Relaxed structures: MgZn3Sn2O8

One point defect at a time was put into MgZn3Sn2O8: O vacancy (next to 1 Mg, 2 Sn and 1 Zn); Zn vacancy (6-fold site); Sn vacancy. The perfect cell has 28 atoms. Its lattice was held, and the atoms relaxed.

MgZn3Sn2O8 (C2/m), relaxed in r2SCAN:
{"group": "C2/m", "cell": {"a": 10.501, "b": 6.232, "c": 5.997, "beta": 124.72}, "sites": [["Mg", "2a", 0, 0, 0], ["O", "4i", 0.2452, 0, 0.2612], ["O", "4i", 0.2493, 0, 0.7324], ["O", "8j", 0.0145, 0.2323, 0.263], ["Sn", "4f", 0.25, 0.25, 0.5], ["Zn", "2c", 0, 0, 0.5], ["Zn", "4i", 0.109, 0.5, 0.8576]]}

MgZn3Sn2O8 (C2/m), relaxed in PBEsol:
{"group": "C2/m", "cell": {"a": 10.497, "b": 6.24, "c": 5.993, "beta": 124.63}, "sites": [["Mg", "2a", 0, 0, 0], ["O", "4i", 0.2452, 0, 0.2597], ["O", "4i", 0.2491, 0, 0.7339], ["O", "8j", 0.0139, 0.2322, 0.2626], ["Sn", "4f", 0.25, 0.25, 0.5], ["Zn", "2c", 0, 0, 0.5], ["Zn", "4i", 0.108, 0.5, 0.8563]]}

MgZn3Sn2O8 (C2/m), relaxed in r2SCAN+D3(BJ)-ATM:
{"group": "C2/m", "cell": {"a": 10.475, "b": 6.221, "c": 5.98, "beta": 124.71}, "sites": [["Mg", "2a", 0, 0, 0], ["O", "4i", 0.2451, 0, 0.2607], ["O", "4i", 0.2492, 0, 0.7327], ["O", "8j", 0.0143, 0.2324, 0.2627], ["Sn", "4f", 0.25, 0.25, 0.5], ["Zn", "2c", 0, 0, 0.5], ["Zn", "4i", 0.109, 0.5, 0.8576]]}

A neutral O vacancy (next to 1 Mg, 2 Sn and 1 Zn) in MgZn3Sn2O8 (C2/m), 28-atom cell, relaxed in r2SCAN:
27
Lattice="-1.8437 -3.1159 -4.9256 -1.8437 3.1159 -4.9256 8.6577 -3.1159 -4.9438" pbc="T T T"
O 5.102 -3.116 -11.181
O 2.345 -1.692 -11.143
Mg 1.78 -3.116 -9.799
Zn -0.061 0 -9.159
Zn 5.119 -3.116 -9.129
O 6.083 -4.775 -8.606
O 0.825 -1.685 -8.616
O 6.083 -1.457 -8.606
O -2.008 0 -8.569
O 3.346 0 -8.596
O 3.251 -3.116 -8.429
Zn 5.091 0 -7.471
Sn 7.721 -4.677 -7.417
Sn 7.721 -1.555 -7.417
Sn 2.432 -1.474 -7.312
Sn 2.432 1.474 -7.312
O 6.989 -3.116 -6.252
O -1.092 -1.675 -6.255
O -1.092 1.675 -6.255
O 1.643 -3.116 -6.232
O 4.189 -1.424 -6.217
Zn 5.031 -3.116 -5.643
Zn -0.404 0 -5.583
O 2.669 -1.431 -3.691
O -0.119 0 -3.635
Zn 1.721 0 -2.534
Mg 0.01 0 -0.02

A neutral O vacancy (next to 1 Mg, 2 Sn and 1 Zn) in MgZn3Sn2O8 (C2/m), 28-atom cell, relaxed in PBEsol:
27
Lattice="-1.8474 -3.12 -4.9302 -1.8474 3.12 -4.9302 8.65 -3.12 -4.9389" pbc="T T T"
O 5.084 -3.12 -11.174
O 2.343 -1.694 -11.147
Mg 1.773 -3.12 -9.805
Zn -0.062 0 -9.158
Zn 5.116 -3.12 -9.122
O 6.067 -4.781 -8.608
O 0.812 -1.688 -8.625
O 6.067 -1.458 -8.608
O -2.01 0 -8.581
O 3.343 0 -8.607
O 3.248 -3.12 -8.433
Zn 5.082 0 -7.472
Sn 7.711 -4.684 -7.413
Sn 7.711 -1.556 -7.413
Sn 2.426 -1.477 -7.315
Sn 2.426 1.477 -7.315
O -1.09 -1.68 -6.258
O -1.09 1.68 -6.258
O 1.629 -3.12 -6.227
O 6.976 -3.12 -6.242
O 4.191 -1.426 -6.217
Zn 5.019 -3.12 -5.646
Zn -0.439 0 -5.58
O 2.659 -1.432 -3.695
O -0.115 0 -3.643
Zn 1.72 0 -2.536
Mg 0.011 0 -0.02

A neutral O vacancy (next to 1 Mg, 2 Sn and 1 Zn) in MgZn3Sn2O8 (C2/m), 28-atom cell, relaxed in r2SCAN+D3(BJ)-ATM:
27
Lattice="-1.8399 -3.1107 -4.9129 -1.8399 3.1107 -4.9129 8.6355 -3.1107 -4.9293" pbc="T T T"
O 5.083 -3.111 -11.15
O 2.335 -1.689 -11.11
Mg 1.772 -3.111 -9.771
Zn 5.106 -3.111 -9.107
Zn -0.064 0 -9.132
O 6.063 -4.767 -8.583
O 0.819 -1.682 -8.595
O 6.063 -1.454 -8.583
O 3.331 0 -8.57
O -2.004 0 -8.549
O 3.241 -3.111 -8.405
Zn 5.077 0 -7.451
Sn 7.701 -4.669 -7.396
Sn 7.701 -1.552 -7.396
Sn 2.421 -1.472 -7.289
Sn 2.421 1.472 -7.289
O 1.634 -3.111 -6.212
O 6.969 -3.111 -6.232
O -1.087 -1.671 -6.238
O 4.175 -1.421 -6.198
O -1.087 1.671 -6.238
Zn 5.017 -3.111 -5.627
Zn -0.368 0 -5.583
O 2.659 -1.428 -3.682
O -0.118 0 -3.629
Zn 1.712 0 -2.527
Mg 0.011 0 -0.02

A neutral Zn vacancy (6-fold site) in MgZn3Sn2O8 (C2/m), 28-atom cell, spin-polarized, relaxed in r2SCAN:
{"group": "C2/m", "cell": {"a": 10.519, "b": 6.232, "c": 10.501, "beta": 110.42}, "sites": [["Mg", "4i", 0.2491, 0, 0.245], ["O", "4i", 0.1142, 0.5, 0.3693], ["O", "4i", 0.1169, 0, 0.8586], ["O", "4i", 0.118, 0.5, 0.8649], ["O", "4i", 0.1206, 0, 0.3642], ["O", "8j", 0.1149, 0.271, 0.6301], ["O", "8j", 0.1327, 0.247, 0.1449], ["Sn", "8j", 0.0007, 0.2469, 0.2445], ["Zn", "2d", 0, 0.5, 0.5], ["Zn", "4i", 0.1795, 0, 0.5681], ["Zn", "4i", 0.1834, 0.5, 0.0674]]}

A neutral Zn vacancy (6-fold site) in MgZn3Sn2O8 (C2/m), 28-atom cell, spin-polarized, relaxed in PBEsol:
{"group": "C2/m", "cell": {"a": 10.53, "b": 6.24, "c": 10.497, "beta": 110.49}, "sites": [["Mg", "4i", 0.249, 0, 0.245], ["O", "4i", 0.1147, 0.5, 0.3707], ["O", "4i", 0.1176, 0, 0.86], ["O", "4i", 0.1189, 0.5, 0.8659], ["O", "4i", 0.1212, 0, 0.3649], ["O", "8j", 0.1152, 0.2707, 0.6299], ["O", "8j", 0.133, 0.2471, 0.145], ["Sn", "8j", 0.0006, 0.247, 0.2444], ["Zn", "2d", 0, 0.5, 0.5], ["Zn", "4i", 0.1788, 0, 0.5683], ["Zn", "4i", 0.1826, 0.5, 0.0685]]}

A neutral Zn vacancy (6-fold site) in MgZn3Sn2O8 (C2/m), 28-atom cell, spin-polarized, relaxed in r2SCAN+D3(BJ)-ATM:
{"group": "C2/m", "cell": {"a": 10.492, "b": 6.221, "c": 10.475, "beta": 110.44}, "sites": [["Mg", "4i", 0.2493, 0, 0.245], ["O", "4i", 0.1145, 0.5, 0.3693], ["O", "4i", 0.1167, 0, 0.8593], ["O", "4i", 0.1181, 0.5, 0.8649], ["O", "4i", 0.121, 0, 0.3643], ["O", "8j", 0.1149, 0.2708, 0.6301], ["O", "8j", 0.1328, 0.2467, 0.1443], ["Sn", "8j", 0.0008, 0.2469, 0.2444], ["Zn", "2d", 0, 0.5, 0.5], ["Zn", "4i", 0.1793, 0, 0.5681], ["Zn", "4i", 0.1836, 0.5, 0.0672]]}

A neutral Sn vacancy in MgZn3Sn2O8 (C2/m), 28-atom cell, spin-polarized, relaxed in r2SCAN:
27
Lattice="-1.8437 -3.1159 -4.9256 -1.8437 3.1159 -4.9256 8.6577 -3.1159 -4.9438" pbc="T T T"
Zn 3.356 -3.047 -12.259
O 2.335 -1.652 -11.155
O 5.046 -3.208 -11.15
Zn 5.152 -3.015 -9.223
Zn -0.105 -0.03 -9.157
O 5.863 -4.78 -8.72
O -1.979 -0.224 -8.74
O 3.229 -3.112 -8.578
O 0.819 -1.691 -8.564
O 6.018 -1.41 -8.549
O 3.263 0.008 -8.531
Sn 2.485 -1.558 -7.398
O 1.707 -3.124 -6.264
O -1.048 -1.706 -6.246
O 4.151 -1.425 -6.231
O 1.742 -0.004 -6.217
O 6.95 -2.892 -6.055
O -0.893 1.664 -6.075
Zn 5.076 -3.086 -5.638
Zn -0.182 -0.101 -5.572
Mg 3.407 0 -4.935
O 2.635 -1.464 -3.64
O -0.076 0.092 -3.645
Sn 4.329 -1.558 -2.472
Zn 1.614 -0.069 -2.536
Sn -0.922 1.558 -2.463
Mg 0 0 0

A neutral Sn vacancy in MgZn3Sn2O8 (C2/m), 28-atom cell, spin-polarized, relaxed in PBEsol:
27
Lattice="-1.8474 -3.12 -4.9302 -1.8474 3.12 -4.9302 8.65 -3.12 -4.9389" pbc="T T T"
Zn 3.349 -3.034 -12.304
O 5.024 -3.173 -11.197
O 2.337 -1.648 -11.17
Zn 5.138 -3.07 -9.26
Zn -0.126 -0.036 -9.144
O 5.791 -4.832 -8.774
O -1.994 -0.217 -8.759
O 3.212 -3.116 -8.592
O 0.79 -1.707 -8.553
O 5.999 -1.45 -8.567
O 3.244 0.003 -8.55
Sn 2.478 -1.56 -7.4
O 1.711 -3.123 -6.249
O -1.043 -1.67 -6.233
O 4.166 -1.413 -6.246
O 1.743 -0.004 -6.207
O 6.949 -2.903 -6.04
O -0.836 1.712 -6.025
Zn 5.081 -3.084 -5.656
Zn -0.183 -0.05 -5.539
Mg 3.401 0 -4.935
O 2.618 -1.472 -3.63
O -0.069 0.053 -3.602
Sn 4.325 -1.56 -2.469
Zn 1.606 -0.086 -2.495
Sn -0.924 1.56 -2.465
Mg 0 0 0

A neutral Sn vacancy in MgZn3Sn2O8 (C2/m), 28-atom cell, spin-polarized, relaxed in r2SCAN+D3(BJ)-ATM:
27
Lattice="-1.8399 -3.1107 -4.9129 -1.8399 3.1107 -4.9129 8.6355 -3.1107 -4.9293" pbc="T T T"
Zn 3.349 -3.038 -12.227
O 5.037 -3.194 -11.122
O 2.33 -1.649 -11.123
Zn 5.14 -3.009 -9.2
Zn -0.109 -0.028 -9.131
O 5.849 -4.769 -8.696
O -1.978 -0.218 -8.715
O 3.22 -3.107 -8.557
O 0.813 -1.688 -8.543
O 5.998 -1.406 -8.525
O 3.256 0.009 -8.51
Sn 2.478 -1.555 -7.378
O 1.7 -3.119 -6.245
O -1.043 -1.705 -6.23
O 4.143 -1.422 -6.212
O 1.735 -0.003 -6.198
O -0.894 1.658 -6.059
O 6.934 -2.893 -6.04
Zn 5.065 -3.082 -5.624
Zn -0.184 -0.102 -5.555
Mg 3.398 0 -4.921
O 2.626 -1.461 -3.632
O -0.082 0.083 -3.633
Sn 4.318 -1.555 -2.465
Zn 1.607 -0.072 -2.528
Sn -0.92 1.555 -2.456
Mg 0 0 0
